Relaxed structures: MoRu

In MoRu, every Ru atom was replaced by Co, Rh or Ir. Each began in the structure of MoRu, and the atoms and the lattice relaxed within its symmetry.

MoRu (R-3m), relaxed in PBE (VASP):
{"group": "R-3m", "cell": {"a": 2.758, "c": 13.51}, "sites": [["Mo", "3b", 0, 0, 0.5], ["Ru", "3a", 0, 0, 0]]}

MoCo (R-3m), spin-polarized, not the ground state, relaxed in PBE (VASP):
{"group": "R-3m", "cell": {"a": 2.676, "c": 12.9}, "sites": [["Co", "3a", 0, 0, 0], ["Mo", "3b", 0, 0, 0.5]]}

MoRh (R-3m), relaxed in PBE (VASP):
{"group": "R-3m", "cell": {"a": 2.754, "c": 13.581}, "sites": [["Mo", "3b", 0, 0, 0.5], ["Rh", "3a", 0, 0, 0]]}

MoIr (R-3m), relaxed in PBE (VASP):
{"group": "R-3m", "cell": {"a": 2.76, "c": 13.696}, "sites": [["Ir", "3a", 0, 0, 0], ["Mo", "3b", 0, 0, 0.5]]}

MoCo (R-3m), held on the lattice of MoRu, spin-polarized, relaxed in PBE (VASP):
{"group": "R-3m", "cell": {"a": 2.758, "c": 13.51}, "sites": [["Co", "3a", 0, 0, 0], ["Mo", "3b", 0, 0, 0.5]]}
